Crystal record: TiPdCdZn (Pmm2)

The starting structure is that of AuCd (Pmma), with Au replaced by equal parts of Pd and Zn and half of the Cd replaced by Ti in one ordered arrangement.

We optimised the atoms and lattice with plane-wave PBEsol in VASP, keeping the symmetry. For comparison we relaxed it with the machine-learned potential PET-MAD-S 1.6.

Computing times, on virtual CPUs of a shared server
Method | k-points | One run
PBEsol (VASP) | 13×8×8 | 92 s on 1 CPU
PET-MAD-S 1.6 | n/a | under 1 s on 1 CPU
One run is the wall time to compute the 4-atom cell from scratch, at fixed geometry with those k-points, plus any analysis of its bands, orbitals and charges, which differs between methods.

The density of states is a broadened average over interpolated bands, and can be 20% or more from the value at the Fermi level itself. The k-mesh alone can make changes of about 3% in the density of states, so its trend here is hardly resolved.

The crystal is orthorhombic (Pmm2). Its primitive cell in extended XYZ format, in Å:
4
Lattice="2.9919 0 0 0 4.5883 0 0 0 4.6579" pbc="T T T"
Ti 0 0 1.382
Zn 1.496 2.294 0.88
Pd 1.496 0 3.841
Cd 0 2.294 3.212

Property | Method and value
Formation energy (eV/atom) | PBEsol gives −0.218, PET-MAD-S 1.6 gives −0.226
Bulk modulus (GPa) | PBEsol gives 126, PET-MAD-S 1.6 gives 110
Density of states within 0.4 eV of E_F (states/eV per atom) | PBEsol gives 0.76
Shear modulus (GPa) | PBEsol gives 31, PET-MAD-S 1.6 gives 26

At 0 K, PBEsol finds no imaginary vibration at the zone centre.